Computed properties of Nb2TiMoS8 (Cm)

This crystal was built from Nb2TiVO8 (Cm; itself made from VO2 by substitution) by replacing O by S, then replacing V by Mo.

How was it computed?
The geometry is from PBEsol (our DFT code, 420 eV cutoff) under symmetry constraints. Values from the machine-learned potential MACE-MPA-0 follow a separate relaxation.

Computing times, on virtual CPUs of a shared Intel Xeon (Granite Rapids) server
Method | k-points | One run
PBEsol (our DFT code) | 7×7×4 | 2 min on 2 CPUs
r2SCAN (VASP) | 7×7×4 | not given
HSE06 (our DFT code) | 4×4×3 | 8.9 min on 2 CPUs
MACE-MPA-0 | n/a | under 1 s on 1 CPU
One run is the wall time to compute the 12-atom cell from scratch, at fixed geometry with those k-points, plus any analysis of its bands, orbitals and charges, which differs between methods.

The density of states is a broadened average over interpolated bands, and can be 20% or more from the value at the Fermi level itself. The formation energy's elemental references include the S8 molecule.

Where are the atoms?
The crystal is monoclinic (Cm). Its primitive cell in extended XYZ format, in Å:
12
Lattice="-2.3956 -7.2207 -0.1008 2.3956 -7.2207 -0.1008 0 2.5677 7.3081" pbc="T T T"
S 0 -7.071 7.074
S 0 -4.763 -0.021
S 0 -9.503 4.611
S 0 -2.33 2.479
S 0 -7.275 2.338
S 0 -4.615 4.806
S 0 -12.133 2.294
S 0 0.199 4.823
Ti 0 -2.188 5.127
Mo 0 -6.961 4.699
Nb 0 -9.689 1.968
Nb 0 -4.913 2.441

What is known of its stability?
At 0 K, MACE-MPA-0 finds it unstable, with imaginary vibration at the zone centre (down to 33i cm⁻¹).

What does the calculation predict?
Formation energy (eV/atom): PBEsol gives −0.872, MACE-MPA-0 gives −0.761
Volume per atom (Å³): PBEsol gives 20.97, MACE-MPA-0 gives 22.34
Density of states within 0.4 eV of E_F (states/eV per atom): PBEsol gives 0.37

It has no band gap in PBEsol, and the states at the Fermi level are mainly S p, Nb d and Mo d.